Relaxed structures: Ga3Al2N3As2

The amount of Sn in Ga3Al2N3As2 was varied, by putting it in place of one As atom (next to 4 Ga) in cells of 40 and 20 atoms. In each cell the atoms and the lattice relaxed.

Ga3Al2N3As2 (R3m), relaxed in r2SCAN:
{"group": "R3m", "cell": {"a": 3.468, "c": 43.665}, "sites": [["Al", "3a", 0, 0, 0.5995], ["Al", "3a", 0, 0, 0.9882], ["As", "3a", 0, 0, 0.1542], ["As", "3a", 0, 0, 0.3482], ["Ga", "3a", 0, 0, 0.2101], ["Ga", "3a", 0, 0, 0.4039], ["Ga", "3a", 0, 0, 0.7944], ["N", "3a", 0, 0, 0.5565], ["N", "3a", 0, 0, 0.75], ["N", "3a", 0, 0, 0.945]]}

Ga3Al2N3As2 (R3m), relaxed in PBEsol:
{"group": "R3m", "cell": {"a": 3.45, "c": 43.894}, "sites": [["Al", "3a", 0, 0, 0.5995], ["Al", "3a", 0, 0, 0.9876], ["As", "3a", 0, 0, 0.1546], ["As", "3a", 0, 0, 0.3485], ["Ga", "3a", 0, 0, 0.2103], ["Ga", "3a", 0, 0, 0.4042], ["Ga", "3a", 0, 0, 0.7942], ["N", "3a", 0, 0, 0.5564], ["N", "3a", 0, 0, 0.75], ["N", "3a", 0, 0, 0.9446]]}

Sn substituting for As (next to 4 Ga) in Ga3Al2N3As2 (R3m), 12.5% Sn, relaxed in r2SCAN:
{"group": "R3m", "cell": {"a": 6.909, "c": 44.436}, "sites": [["Al", "3a", 0, 0, 0.5997], ["Al", "3a", 0, 0, 0.9889], ["Al", "9b", 0.0024, 0.5012, 0.6005], ["Al", "9b", 0.1687, 0.3373, 0.3211], ["As", "3a", 0, 0, 0.3464], ["As", "9b", 0.0013, 0.5007, 0.3484], ["As", "9b", 0.0018, 0.5009, 0.1543], ["Ga", "3a", 0, 0, 0.2137], ["Ga", "3a", 0, 0, 0.4011], ["Ga", "3a", 0, 0, 0.7944], ["Ga", "9b", 0.0024, 0.5012, 0.4032], ["Ga", "9b", 0.1671, 0.3342, 0.5445], ["Ga", "9b", 0.1718, 0.3436, 0.1247], ["N", "3a", 0, 0, 0.5571], ["N", "3a", 0, 0, 0.7504], ["N", "3a", 0, 0, 0.9465], ["N", "9b", 0.0048, 0.5024, 0.5582], ["N", "9b", 0.1678, 0.3356, 0.2787], ["N", "9b", 0.1692, 0.3383, 0.0814], ["Sn", "3a", 0, 0, 0.1568]]}

Sn substituting for As (next to 4 Ga) in Ga3Al2N3As2 (R3m), 12.5% Sn, relaxed in PBEsol:
{"group": "R3m", "cell": {"a": 6.824, "c": 44.965}, "sites": [["Al", "3a", 0, 0, 0.5121], ["Al", "3a", 0, 0, 0.9003], ["Al", "9b", 0.0065, 0.5033, 0.5131], ["Al", "9b", 0.1673, 0.3346, 0.2328], ["As", "3a", 0, 0, 0.1536], ["As", "9b", 0.0023, 0.5011, 0.3444], ["As", "9b", 0.167, 0.3341, 0.4843], ["Ga", "3a", 0, 0, 0.0993], ["Ga", "3a", 0, 0, 0.2863], ["Ga", "3a", 0, 0, 0.7063], ["Ga", "9b", 0.0012, 0.5006, 0.2881], ["Ga", "9b", 0.0232, 0.5116, 0.7093], ["Ga", "9b", 0.1674, 0.3347, 0.4299], ["N", "3a", 0, 0, 0.554], ["N", "3a", 0, 0, 0.7499], ["N", "3a", 0, 0, 0.9427], ["N", "9b", 0.002, 0.501, 0.5551], ["N", "9b", 0.0047, 0.5024, 0.7522], ["N", "9b", 0.1683, 0.3367, 0.2749], ["Sn", "3a", 0, 0, 0.3435]]}

Sn substituting for As (next to 4 Ga) in Ga3Al2N3As2 (R3m), 25% Sn, relaxed in r2SCAN:
20
Lattice="-3.3574 0 0 1.6787 -2.9076 0 0 1.9384 31.722" pbc="T T T"
Al 0 0 0.114
N 0 0 1.968
Al -1.679 -0.969 2.58
N -1.679 -0.969 4.421
Ga 0 -1.938 5.122
Sn 0 -1.938 7.844
Ga 0 0 10.54
N 0 0 12.744
Ga -1.679 -0.969 13.167
As -1.679 -0.969 15.738
Al -1.679 0.969 17.038
N -1.679 0.969 18.932
Al 0 0 19.471
N 0 0 21.359
Ga -1.679 -0.969 21.961
As -1.679 -0.969 24.396
Ga -1.679 0.969 25.62
N -1.679 0.969 27.556
Ga 0 0 28.15
As 0 0 30.57

Sn substituting for As (next to 4 Ga) in Ga3Al2N3As2 (R3m), 25% Sn, relaxed in PBEsol:
20
Lattice="-3.3015 0 0 1.6508 -2.8592 0 0 1.9061 32.262" pbc="T T T"
Al 0 0 0.261
N 0 0 2.118
Al -1.651 -0.953 2.725
N -1.651 -0.953 4.575
Ga 0 -1.906 5.278
Sn 0 -1.906 7.998
Ga 0 0 10.653
N 0 0 12.902
Ga -1.651 -0.953 13.315
As -1.651 -0.953 15.915
Al -1.651 0.953 17.307
N -1.651 0.953 19.2
Al 0 0 19.738
N 0 0 21.642
Ga -1.651 -0.953 22.238
As -1.651 -0.953 24.726
Ga -1.651 0.953 26.117
N -1.651 0.953 28.067
Ga 0 0 28.653
As 0 0 31.123
